Relaxed structures from a DFT study of Sn on Pb's site in PbS (Fm-3m)

They can include metastable forms and reference structures, such as a clean host or a free molecule. Learned potentials proposed many of the starting structures, and made any amorphous part.

A periodic cell (PbS), relaxed in r2SCAN+rVV10:
{"group": "Fm-3m", "cell": {"a": 5.942}, "sites": [["Pb", "4a", 0, 0, 0], ["S", "4b", 0, 0, 0.5]]}

A periodic cell (26 Pb, 27 S and 1 Sn atoms), relaxed in r2SCAN+rVV10:
54
Lattice="8.9129 0 -8.9129 0 8.9129 -8.9129 8.9129 8.9129 0" pbc="T T T"
Sn 8.922 8.922 -17.813
S 8.911 8.912 -14.915
S 11.886 11.88 -14.863
S 14.858 14.857 -14.865
Pb 5.95 5.946 -11.879
S 8.911 5.941 -11.895
S 5.945 8.911 -11.893
Pb 8.919 8.915 -11.885
S 11.884 8.915 -11.889
Pb 5.949 11.883 -11.888
S 8.916 11.876 -11.892
Pb 11.888 11.888 -11.887
S 14.856 11.882 -11.892
Pb 8.918 14.862 -11.876
S 11.879 14.859 -11.892
S 8.914 2.899 -8.919
Pb 5.951 2.968 -8.919
Pb 11.879 2.971 -8.913
S 5.942 5.947 -8.924
Pb 8.922 5.94 -8.909
S 11.882 5.94 -8.922
Pb 2.969 5.952 -8.91
S 2.923 8.913 -8.925
Pb 5.938 8.918 -8.912
S 8.908 8.897 -8.93
Pb 11.893 8.915 -8.915
S 14.894 8.913 -8.915
S 5.943 11.881 -8.922
Pb 8.914 11.892 -8.918
S 11.888 11.878 -8.921
Pb 5.95 14.861 -8.91
S 8.911 14.892 -8.921
S 5.946 2.971 -5.95
Pb 8.912 2.973 -5.952
S 2.97 5.938 -5.951
S 8.915 5.943 -5.955
Pb 2.973 8.918 -5.954
S 5.946 8.915 -5.955
Pb 5.948 0.002 -5.945
Pb 2.973 2.974 -5.945
Pb 0.006 5.949 -5.944
Pb 5.947 5.947 -5.943
Pb 11.893 5.95 -5.943
Pb 8.915 8.916 -5.933
S 11.881 8.908 -5.947
Pb 5.944 11.887 -5.945
S 8.918 11.878 -5.948
Pb 2.967 0.004 -2.969
Pb 0.005 2.966 -2.969
S 2.976 2.969 -2.979
Pb 2.982 5.943 -2.968
S 5.942 5.943 -2.98
Pb 5.955 8.916 -2.962
S 8.918 8.911 -2.949

A periodic cell (26 Pb, 27 S and 1 Sn atoms, charge +2), relaxed in r2SCAN+rVV10:
54
Lattice="8.9129 0 -8.9129 0 8.9129 -8.9129 8.9129 8.9129 0" pbc="T T T"
S 8.937 8.909 -15.193
S 11.899 11.869 -14.851
S 14.885 14.866 -14.897
Pb 5.941 8.91 -14.85
Pb 8.93 11.903 -14.848
Pb 11.909 14.846 -14.832
S 8.891 5.978 -11.868
S 5.945 8.908 -11.89
Pb 8.894 8.921 -11.912
S 8.897 11.843 -11.859
Pb 11.887 11.895 -11.879
S 14.844 11.866 -11.905
Pb 17.818 11.896 -11.893
Pb 14.83 14.833 -11.909
S 11.849 14.87 -11.859
S 11.823 8.914 -11.834
S 8.917 2.596 -8.916
Pb 11.897 2.991 -8.908
Pb 2.984 5.923 -8.904
Pb 8.914 5.938 -8.911
S 5.967 5.977 -8.942
S 11.85 5.987 -8.904
S 2.635 8.909 -8.899
Pb 5.916 8.915 -8.939
S 8.916 8.911 -8.92
Pb 11.932 8.925 -8.887
S 15.184 8.903 -8.939
S 5.976 11.84 -8.932
S 11.857 11.845 -8.898
Pb 8.923 11.919 -8.909
Pb 14.852 11.898 -8.932
S 8.91 15.227 -8.929
S 5.971 2.952 -5.98
S 8.931 5.981 -5.981
S 5.999 8.914 -6.007
S 11.883 8.918 -5.956
S 8.934 11.849 -5.974
Pb 2.994 2.994 -5.924
Pb 0.017 5.928 -5.938
Pb 5.945 5.938 -5.943
S 2.976 5.955 -5.945
Pb 3.012 8.909 -5.904
Pb 8.946 8.921 -5.905
Pb 5.953 11.892 -5.942
Pb 5.928 2.987 -2.988
Pb 2.978 5.933 -2.979
Pb 8.906 5.922 -2.985
S 5.935 5.954 -2.987
Pb 5.908 8.912 -3.01
Pb 11.895 8.913 -2.984
S 2.942 2.953 -2.947
S 8.888 8.902 -2.651
Sn 0 0.004 -0.004
Pb 5.938 5.924 -0.016

A periodic cell (26 Pb, 27 S and 1 Sn atoms, charge +1, atomic moments summing to 0.7 μB), relaxed in r2SCAN+rVV10:
54
Lattice="8.9129 0 -8.9129 0 8.9129 -8.9129 8.9129 8.9129 0" pbc="T T T"
S 8.934 8.922 -15.034
S 11.889 11.878 -14.869
S 14.867 14.872 -14.89
Pb 11.904 14.857 -14.845
Pb 8.918 2.986 -11.885
S 8.903 5.963 -11.893
S 5.933 8.919 -11.905
Pb 8.912 8.916 -11.894
S 11.845 8.919 -11.867
S 8.906 11.865 -11.886
Pb 11.892 11.892 -11.886
S 14.856 11.878 -11.898
S 11.864 14.871 -11.889
Pb 14.858 14.856 -11.896
S 14.976 8.922 -8.95
S 8.919 2.852 -8.921
Pb 5.952 2.984 -8.919
Pb 11.891 2.99 -8.909
Pb 2.985 5.938 -8.909
Pb 8.922 5.888 -8.918
S 5.949 5.966 -8.938
S 11.869 5.968 -8.924
Sn 0.025 8.901 -8.894
S 2.815 8.922 -8.904
Pb 5.935 8.915 -8.926
S 8.904 8.948 -8.941
Pb 11.931 8.921 -8.903
S 5.957 11.867 -8.937
Pb 8.925 11.916 -8.916
S 11.882 11.872 -8.92
S 8.91 15.059 -8.933
S 5.96 2.971 -5.972
S 2.974 5.952 -5.959
S 8.916 5.967 -5.975
S 5.976 8.918 -5.997
S 11.883 8.914 -5.957
S 8.923 11.868 -5.962
Pb 5.95 0.009 -5.942
Pb 2.993 2.987 -5.932
Pb 8.928 2.993 -5.945
Pb 0.016 5.937 -5.937
Pb 5.953 5.944 -5.942
Pb 3.007 8.923 -5.92
Pb 8.939 8.921 -5.903
Pb 5.95 11.894 -5.945
Pb 2.982 0.009 -2.971
S 2.958 2.971 -2.972
Pb 5.941 2.982 -2.988
Pb 2.98 5.946 -2.973
Pb 8.915 5.941 -2.976
S 5.931 5.954 -2.996
Pb 5.938 8.915 -2.988
S 8.894 8.919 -2.882
Pb 5.949 5.942 -0.01

A periodic cell (26 Pb, 27 S and 1 Sn atoms, charge +1, atomic moments summing to 0.7 μB), relaxed in r2SCAN+rVV10:
54
Lattice="8.9129 0 -8.9129 0 8.9129 -8.9129 8.9129 8.9129 0" pbc="T T T"
Pb 11.935 11.916 -17.778
S 8.902 8.897 -15.098
S 11.843 11.861 -14.897
S 14.827 14.845 -14.916
Pb 5.972 8.911 -14.826
Pb 8.967 11.912 -14.81
Pb 11.932 14.844 -14.812
Pb 5.97 5.931 -11.857
S 8.855 5.938 -11.918
Pb 3.002 8.911 -11.857
S 5.883 8.895 -11.945
S 11.797 8.893 -11.899
S 8.857 11.843 -11.918
Pb 5.971 11.889 -11.853
S 14.803 11.851 -11.935
Pb 8.944 14.848 -11.854
S 11.82 14.842 -11.916
Pb 8.941 8.905 -11.845
Pb 11.923 11.88 -11.845
S 8.879 2.771 -8.954
S 5.913 5.935 -8.965
S 8.839 8.889 -8.987
S 14.867 8.889 -8.965
S 5.91 11.839 -8.968
S 8.873 14.999 -8.955
Pb 5.985 2.967 -8.878
Pb 3.018 5.909 -8.867
Pb 8.958 5.893 -8.876
S 11.82 5.941 -8.949
S 2.724 8.897 -8.922
Pb 5.985 8.911 -8.892
Pb 11.975 8.906 -8.865
S 11.825 11.843 -8.946
Pb 8.956 11.942 -8.869
Pb 5.975 14.847 -8.886
Sn 0.079 8.911 -8.834
S 5.914 2.943 -6.002
S 2.93 5.929 -5.984
S 8.871 5.944 -6.005
S 5.931 8.893 -6.024
S 11.845 8.895 -5.988
S 8.876 11.849 -6.003
Pb 3.025 2.978 -5.887
Pb 0.05 5.911 -5.898
Pb 5.979 5.936 -5.905
Pb 3.044 8.912 -5.867
Pb 8.97 8.911 -5.86
Pb 5.983 11.883 -5.907
S 2.909 2.946 -3
S 5.89 5.933 -3.025
S 8.857 8.894 -2.96
Pb 0.039 2.969 -2.932
Pb 3.008 5.936 -2.93
Pb 5.973 8.906 -2.941

A periodic cell (63 Pb, 64 S and 1 Sn atoms, charge +1, atomic moments summing to 0.7 μB), relaxed in r2SCAN+rVV10:
128
Lattice="-11.8838 0 11.8838 0 11.8838 11.8838 -11.8838 11.8838 0" pbc="T T T"
Pb -8.907 8.911 0.005
Sn -11.876 11.876 0.011
S -11.874 11.885 2.766
Pb -2.966 0.002 2.964
Pb -5.94 2.979 2.979
S -2.968 2.974 2.97
Pb -8.906 5.943 2.979
S -5.937 5.945 2.972
Pb -2.97 5.947 2.976
Pb -11.879 8.909 2.978
S -8.911 8.916 2.973
Pb -5.937 8.914 2.976
Pb -5.942 0.002 5.942
Pb -8.905 2.979 5.944
S -5.94 2.969 5.945
Pb -2.974 2.98 5.942
Pb -11.882 5.945 5.944
S -8.913 5.944 5.947
Pb -5.939 5.942 5.946
S -2.966 5.946 5.942
S -11.883 8.923 5.943
Pb -8.909 8.913 5.947
S -5.94 8.918 5.945
Pb -2.972 8.911 5.941
S -14.847 11.886 5.938
S -8.919 11.886 5.944
S -11.882 14.85 5.943
Pb -11.886 11.885 5.952
Pb -8.923 0.002 8.92
Pb -11.885 2.966 8.919
S -8.914 2.974 8.917
Pb -5.942 2.981 8.91
S -11.885 5.941 8.922
Pb -8.908 5.947 8.914
S -5.942 5.945 8.919
Pb -2.976 5.945 8.909
S -14.853 8.92 8.915
Pb -11.885 8.904 8.901
S -8.915 8.92 8.92
Pb -5.943 8.911 8.912
S -2.971 8.915 8.913
S -17.83 11.887 8.921
Pb -14.868 11.887 8.901
S -11.886 11.887 8.867
Pb -8.9 11.887 8.904
S -5.942 11.886 8.92
S -14.853 14.855 8.915
Pb -11.885 14.871 8.901
S -8.915 14.854 8.919
S -11.885 17.835 8.919
S -11.882 2.822 11.887
Pb -14.85 2.968 11.883
Pb -8.914 2.975 11.889
Pb -17.824 5.945 11.886
S -14.846 5.941 11.883
Pb -11.88 5.938 11.889
S -8.921 5.942 11.888
Pb -5.943 5.945 11.886
S -17.825 8.923 11.886
Pb -14.867 8.904 11.883
S -11.883 8.897 11.884
Pb -8.898 8.903 11.887
S -5.94 8.924 11.886
Pb -2.971 8.919 11.883
S -20.996 11.885 11.894
Pb -17.819 11.885 11.883
S -14.897 11.888 11.881
Pb -11.88 11.885 11.889
S -8.885 11.886 11.885
Pb -5.931 11.884 11.893
S -2.802 11.887 11.876
S -17.825 14.85 11.886
S -5.942 14.849 11.887
Pb -14.867 14.871 11.882
S -11.883 14.894 11.884
Pb -8.899 14.869 11.887
S -14.848 17.834 11.883
Pb -11.882 17.821 11.887
S -8.919 17.833 11.888
S -11.882 20.985 11.887
S -11.88 5.942 14.847
S -17.824 11.887 14.849
S -5.939 11.886 14.846
S -11.88 17.833 14.849
Pb -11.879 2.977 14.856
S -14.848 8.921 14.853
Pb -11.88 8.904 14.869
S -8.914 8.922 14.854
Pb -20.786 11.886 14.865
Pb -14.864 11.887 14.867
S -11.883 11.887 14.879
Pb -8.898 11.887 14.87
S -20.795 14.859 14.857
Pb -17.822 14.858 14.862
S -14.85 14.853 14.853
Pb -11.88 14.869 14.867
S -8.913 14.853 14.856
Pb -20.79 17.829 14.863
S -17.822 17.827 14.856
Pb -14.853 17.827 14.86
Pb -17.823 20.793 14.862
S -14.852 20.801 14.853
Pb -11.882 5.945 17.824
S -11.882 8.924 17.828
Pb -17.825 11.886 17.826
S -14.848 11.886 17.825
Pb -11.876 11.884 17.84
S -8.921 11.887 17.829
S -11.882 14.849 17.826
Pb -20.791 14.858 17.83
S -17.823 14.853 17.829
Pb -14.858 14.86 17.824
S -20.797 17.828 17.83
Pb -17.822 17.826 17.83
S -14.85 17.826 17.826
Pb -20.79 20.793 17.829
S -17.824 20.802 17.829
Pb -14.855 20.791 17.826
Pb -11.885 8.921 20.798
Pb -14.848 11.886 20.802
Pb -17.828 14.861 20.795
S -14.855 14.859 20.797
Pb -20.792 17.827 20.799
S -17.826 17.827 20.803
Pb -14.86 17.83 20.792
S -20.798 20.8 20.8
Pb -17.825 20.791 20.797
S -11.893 11.886 20.957

A periodic cell (63 Pb, 64 S and 1 Sn atoms), relaxed in r2SCAN+rVV10:
128
Lattice="-11.8838 0 11.8838 0 11.8838 11.8838 -11.8838 11.8838 0" pbc="T T T"
Pb -2.969 2.965 0.002
Pb -5.943 5.941 0.003
Pb -8.92 8.917 0.004
Sn -11.88 11.892 0.013
S -11.884 11.884 2.917
Pb -2.968 0.001 2.968
Pb -5.942 2.971 2.972
S -2.971 2.971 2.973
Pb -8.913 5.942 2.973
S -5.942 5.943 2.974
Pb -2.97 5.942 2.974
Pb -11.883 8.916 2.967
S -8.912 8.913 2.974
Pb -5.941 8.914 2.975
Pb -8.914 11.885 2.971
Pb -11.884 14.854 2.972
Pb -5.942 0 5.944
Pb -8.913 2.971 5.944
S -5.942 2.971 5.944
Pb -11.883 5.94 5.943
S -8.912 5.943 5.945
Pb -5.941 5.943 5.946
S -2.97 5.943 5.946
Pb -14.854 8.913 5.945
S -11.883 8.914 5.943
Pb -8.911 8.915 5.945
S -5.941 8.914 5.946
Pb -2.97 8.914 5.946
S -14.853 11.884 5.942
Pb -11.882 11.885 5.932
S -8.914 11.885 5.943
Pb -5.941 11.884 5.945
Pb -14.853 14.855 5.944
S -11.883 14.853 5.943
Pb -8.913 14.855 5.944
Pb -11.883 17.826 5.945
Pb -8.92 0.001 8.919
S -8.913 2.97 8.915
Pb -14.854 5.941 8.916
S -11.883 5.939 8.916
Pb -8.912 5.942 8.916
S -5.941 5.943 8.917
Pb -17.826 8.914 8.917
S -14.854 8.913 8.917
Pb -11.883 8.912 8.916
S -8.911 8.913 8.917
Pb -5.94 8.914 8.917
S -2.969 8.914 8.918
S -17.828 11.884 8.916
Pb -14.854 11.884 8.915
S -11.883 11.883 8.9
Pb -8.912 11.884 8.915
S -5.94 11.884 8.917
Pb -2.963 11.884 8.922
Pb -17.826 14.855 8.916
S -14.854 14.855 8.915
Pb -11.883 14.854 8.914
S -8.912 14.855 8.915
Pb -5.941 14.855 8.916
Pb -14.854 17.826 8.916
S -11.883 17.827 8.916
Pb -8.912 17.827 8.917
Pb -11.883 20.804 8.924
S -11.884 2.915 11.886
S -14.854 5.94 11.887
Pb -11.883 5.931 11.887
S -8.914 5.941 11.887
S -17.827 8.914 11.888
Pb -14.854 8.912 11.887
S -11.884 8.901 11.886
Pb -8.913 8.913 11.887
S -5.94 8.914 11.888
S -20.847 11.884 11.885
Pb -17.837 11.885 11.886
S -14.865 11.883 11.886
Pb -11.884 11.882 11.884
S -8.908 11.883 11.884
Pb -5.927 11.885 11.887
S -2.929 11.884 11.886
Pb -20.798 14.853 11.886
S -17.826 14.853 11.886
Pb -14.855 14.854 11.886
S -11.884 14.856 11.885
Pb -8.913 14.855 11.885
S -5.942 14.853 11.886
Pb -17.825 17.826 11.887
S -14.853 17.827 11.887
Pb -11.883 17.84 11.887
S -8.914 17.826 11.887
Pb -14.847 20.803 11.888
S -11.884 20.834 11.886
S -11.884 5.941 14.856
Pb -8.913 5.943 14.857
S -14.854 8.913 14.859
Pb -11.883 8.913 14.857
S -8.912 8.914 14.858
S -17.826 11.885 14.855
Pb -14.854 11.884 14.857
S -11.884 11.883 14.858
Pb -8.913 11.884 14.857
S -5.941 11.885 14.856
S -20.796 14.856 14.857
Pb -17.825 14.855 14.856
S -14.854 14.855 14.857
Pb -11.884 14.855 14.856
S -8.913 14.855 14.857
S -17.825 17.827 14.858
Pb -14.854 17.826 14.858
S -11.883 17.826 14.855
Pb -17.825 20.798 14.859
S -14.854 20.797 14.858
S -11.883 8.914 17.83
S -14.853 11.884 17.829
Pb -11.883 11.885 17.843
S -8.914 11.885 17.828
S -17.825 14.855 17.828
Pb -14.853 14.855 17.828
S -11.883 14.853 17.827
S -20.796 17.827 17.829
Pb -17.825 17.828 17.829
S -14.854 17.826 17.829
Pb -20.796 20.798 17.83
S -17.825 20.798 17.83
S -11.884 11.883 20.834
Pb -11.883 14.847 20.8
S -14.854 14.854 20.799
S -17.825 17.826 20.8
S -20.797 20.798 20.801

A periodic cell (64 Pb and 64 S atoms), relaxed in r2SCAN+rVV10:
128
Lattice="-11.8838 0 11.8838 0 11.8838 11.8838 -11.8838 11.8838 0" pbc="T T T"
Pb 0 0 0
Pb -2.971 2.971 0
Pb -5.942 5.942 0
Pb -8.913 8.913 0
Pb -2.971 0 2.971
Pb -5.942 2.971 2.971
S -2.971 2.971 2.971
Pb 0 2.971 2.971
Pb -8.913 5.942 2.971
S -5.942 5.942 2.971
Pb -2.971 5.942 2.971
Pb -11.884 8.913 2.971
S -8.913 8.913 2.971
Pb -5.942 8.913 2.971
S -11.884 11.884 2.971
Pb -8.913 11.884 2.971
Pb -5.942 0 5.942
Pb -8.913 2.971 5.942
S -5.942 2.971 5.942
Pb -2.971 2.971 5.942
Pb -11.884 5.942 5.942
S -8.913 5.942 5.942
Pb -5.942 5.942 5.942
S -2.971 5.942 5.942
Pb 0 5.942 5.942
Pb -14.855 8.913 5.942
S -11.884 8.913 5.942
Pb -8.913 8.913 5.942
S -5.942 8.913 5.942
Pb -2.971 8.913 5.942
S -14.855 11.884 5.942
Pb -11.884 11.884 5.942
S -8.913 11.884 5.942
Pb -5.942 11.884 5.942
S -11.884 14.855 5.942
Pb -8.913 14.855 5.942
Pb -8.913 0 8.913
Pb -11.884 2.971 8.913
S -8.913 2.971 8.913
Pb -5.942 2.971 8.913
Pb -14.855 5.942 8.913
S -11.884 5.942 8.913
Pb -8.913 5.942 8.913
S -5.942 5.942 8.913
Pb -2.971 5.942 8.913
Pb -17.826 8.913 8.913
S -14.855 8.913 8.913
Pb -11.884 8.913 8.913
S -8.913 8.913 8.913
Pb -5.942 8.913 8.913
S -2.971 8.913 8.913
Pb 0 8.913 8.913
S -17.826 11.884 8.913
Pb -14.855 11.884 8.913
S -11.884 11.884 8.913
Pb -8.913 11.884 8.913
S -5.942 11.884 8.913
Pb -2.971 11.884 8.913
S -14.855 14.855 8.913
Pb -11.884 14.855 8.913
S -8.913 14.855 8.913
Pb -5.942 14.855 8.913
S -11.884 17.826 8.913
Pb -8.913 17.826 8.913
S -11.884 2.971 11.884
Pb -8.913 2.971 11.884
S -14.855 5.942 11.884
Pb -11.884 5.942 11.884
S -8.913 5.942 11.884
Pb -5.942 5.942 11.884
S -17.826 8.913 11.884
Pb -14.855 8.913 11.884
S -11.884 8.913 11.884
Pb -8.913 8.913 11.884
S -5.942 8.913 11.884
Pb -2.971 8.913 11.884
S -20.797 11.884 11.884
Pb -17.826 11.884 11.884
S -14.855 11.884 11.884
Pb -11.884 11.884 11.884
S -8.913 11.884 11.884
Pb -5.942 11.884 11.884
S -2.971 11.884 11.884
S -17.826 14.855 11.884
Pb -14.855 14.855 11.884
S -11.884 14.855 11.884
Pb -8.913 14.855 11.884
S -5.942 14.855 11.884
S -14.855 17.826 11.884
Pb -11.884 17.826 11.884
S -8.913 17.826 11.884
S -11.884 20.797 11.884
S -11.884 5.942 14.855
Pb -8.913 5.942 14.855
S -14.855 8.913 14.855
Pb -11.884 8.913 14.855
S -8.913 8.913 14.855
Pb -5.942 8.913 14.855
S -17.826 11.884 14.855
Pb -14.855 11.884 14.855
S -11.884 11.884 14.855
Pb -8.913 11.884 14.855
S -5.942 11.884 14.855
S -20.797 14.855 14.855
Pb -17.826 14.855 14.855
S -14.855 14.855 14.855
Pb -11.884 14.855 14.855
S -8.913 14.855 14.855
S -17.826 17.826 14.855
Pb -14.855 17.826 14.855
S -11.884 17.826 14.855
S -14.855 20.797 14.855
S -11.884 8.913 17.826
Pb -8.913 8.913 17.826
S -14.855 11.884 17.826
Pb -11.884 11.884 17.826
S -8.913 11.884 17.826
S -17.826 14.855 17.826
Pb -14.855 14.855 17.826
S -11.884 14.855 17.826
S -20.797 17.826 17.826
Pb -17.826 17.826 17.826
S -14.855 17.826 17.826
S -17.826 20.797 17.826
S -11.884 11.884 20.797
S -14.855 14.855 20.797
S -17.826 17.826 20.797
S -20.797 20.797 20.797

A periodic cell (63 Pb, 64 S and 1 Sn atoms, charge +2), relaxed in r2SCAN+rVV10:
128
Lattice="-11.8838 0 11.8838 0 11.8838 11.8838 -11.8838 11.8838 0" pbc="T T T"
S -11.885 11.887 2.63
Pb -5.936 2.984 2.982
S -2.962 2.969 2.966
Pb -8.899 5.946 2.985
S -5.937 5.944 2.967
Pb -2.977 5.944 2.979
Pb -11.881 8.911 2.977
S -8.914 8.92 2.969
Pb -5.939 8.907 2.98
Pb -14.855 11.886 2.976
Pb -5.939 0.003 5.943
Pb -8.902 2.985 5.946
S -5.939 2.969 5.943
Pb -2.978 2.983 5.94
Pb -11.88 5.946 5.944
S -8.916 5.945 5.946
Pb -5.941 5.946 5.943
S -2.963 5.945 5.941
S -11.882 8.93 5.938
Pb -8.904 8.906 5.945
S -5.94 8.921 5.943
Pb -2.977 8.908 5.942
S -14.838 11.886 5.938
S -8.924 11.886 5.938
S -11.882 14.844 5.939
Pb -11.883 11.886 6.026
Pb -11.883 2.98 8.909
S -8.917 2.969 8.92
Pb -5.943 2.984 8.905
S -11.884 5.939 8.929
Pb -8.904 5.944 8.906
S -5.942 5.945 8.92
Pb -2.98 5.947 8.904
S -14.853 8.918 8.915
Pb -11.884 8.887 8.886
S -8.916 8.918 8.919
Pb -5.941 8.908 8.906
S -2.966 8.92 8.917
Pb -20.793 11.886 8.913
S -17.829 11.886 8.928
Pb -14.884 11.887 8.883
S -11.883 11.886 8.88
Pb -8.884 11.887 8.89
S -5.936 11.887 8.927
S -14.853 14.856 8.914
Pb -11.885 14.886 8.887
S -8.915 14.855 8.919
S -11.884 17.833 8.928
Sn -11.881 0.002 11.885
S -11.883 2.634 11.885
Pb -14.859 2.982 11.884
Pb -17.822 5.945 11.886
S -14.838 5.94 11.883
S -8.926 5.939 11.887
Pb -5.94 5.945 11.886
Pb -11.883 6.025 11.885
Pb -20.79 8.912 11.886
S -17.828 8.929 11.884
Pb -14.88 8.887 11.883
S -11.882 8.88 11.884
Pb -8.882 8.888 11.888
S -5.936 8.929 11.885
Pb -2.974 8.91 11.883
S -21.136 11.886 11.883
Pb -17.742 11.886 11.884
S -14.888 11.886 11.883
Pb -11.881 11.888 11.886
S -8.877 11.886 11.886
Pb -6.022 11.886 11.886
S -2.628 11.887 11.886
S -17.827 14.844 11.884
S -5.936 14.843 11.885
Pb -20.79 14.862 11.886
Pb -14.88 14.886 11.882
S -11.882 14.893 11.885
Pb -8.883 14.884 11.888
Pb -11.883 17.749 11.885
S -14.839 17.833 11.883
S -8.925 17.833 11.887
S -11.883 21.136 11.884
S -11.88 5.94 14.842
S -17.828 11.886 14.843
S -5.935 11.886 14.841
S -11.879 17.833 14.842
S -14.847 20.803 14.85
Pb -11.88 2.98 14.862
S -14.848 8.918 14.851
Pb -11.879 8.888 14.884
S -8.911 8.917 14.856
Pb -20.788 11.886 14.862
Pb -14.877 11.887 14.882
S -11.88 11.886 14.89
Pb -8.879 11.886 14.887
S -20.798 14.853 14.853
Pb -17.823 14.866 14.864
S -14.848 14.855 14.852
Pb -11.879 14.885 14.883
S -8.911 14.856 14.856
Pb -20.783 17.826 14.868
S -17.821 17.829 14.851
Pb -14.86 17.829 14.863
Pb -17.82 20.788 14.864
Pb -11.881 11.886 17.745
Pb -11.881 5.945 17.827
S -11.881 8.929 17.831
Pb -17.823 11.887 17.827
S -14.84 11.887 17.831
S -8.926 11.886 17.832
S -11.881 14.843 17.831
Pb -20.786 14.866 17.828
S -17.823 14.852 17.827
Pb -14.861 14.865 17.826
S -20.799 17.829 17.829
Pb -17.824 17.826 17.827
S -14.847 17.829 17.825
Pb -20.786 20.788 17.83
S -17.824 20.804 17.827
Pb -14.861 20.79 17.824
Pb -11.883 8.911 20.793
Pb -14.86 11.886 20.789
Pb -17.825 14.866 20.789
S -14.85 14.853 20.801
Pb -20.787 17.829 20.79
S -17.825 17.829 20.804
Pb -14.864 17.827 20.787
S -20.801 20.803 20.804
Pb -17.827 20.789 20.789
S -11.881 11.886 21.139

A periodic cell (26 Pb, 27 S and 1 Sn atoms), relaxed in r2SCAN+rVV10:
54
Lattice="8.9129 0 -8.9129 0 8.9129 -8.9129 8.9129 8.9129 0" pbc="T T T"
Pb 11.931 11.915 -17.788
Pb 14.902 14.888 -17.788
Sn 8.998 8.951 -17.737
S 8.862 8.915 -14.996
S 11.837 11.891 -14.906
S 14.804 14.855 -14.911
Pb 8.958 5.958 -14.822
Pb 5.993 8.933 -14.818
Pb 11.939 8.935 -14.804
Pb 8.956 11.915 -14.819
Pb 14.9 11.905 -14.818
Pb 11.931 14.874 -14.819
S 8.859 5.938 -11.943
S 5.882 8.915 -11.949
S 11.824 8.916 -11.939
S 8.861 11.883 -11.94
S 14.805 11.88 -11.936
S 11.829 14.856 -11.94
Pb 8.958 2.982 -11.843
Pb 5.986 5.96 -11.845
Pb 11.927 5.965 -11.844
Pb 3.014 8.934 -11.835
Pb 8.965 8.935 -11.843
Pb 14.916 8.933 -11.825
Pb 5.987 11.904 -11.848
Pb 11.926 11.906 -11.845
Pb 8.958 14.886 -11.839
S 8.867 2.896 -8.963
S 5.888 5.941 -8.967
S 11.822 5.945 -8.965
S 2.837 8.922 -8.96
S 8.83 8.892 -8.999
S 14.787 8.916 -8.962
S 5.89 11.883 -8.966
S 11.826 11.889 -8.965
S 8.864 14.87 -8.963
Pb 5.987 2.985 -8.876
Pb 3.009 5.962 -8.874
Pb 8.955 5.956 -8.882
Pb 5.99 8.933 -8.872
Pb 11.941 8.935 -8.875
Pb 8.953 11.921 -8.882
S 5.888 2.972 -5.997
S 2.918 5.945 -5.994
S 8.863 5.945 -6.003
S 5.89 8.915 -6.001
S 11.833 8.919 -5.999
S 8.864 11.887 -6.001
Pb 3.016 2.997 -5.904
Pb 5.986 5.963 -5.905
Pb 8.96 8.938 -5.889
S 2.919 2.972 -3.023
S 5.894 5.946 -3.023
S 8.865 8.913 -3.044
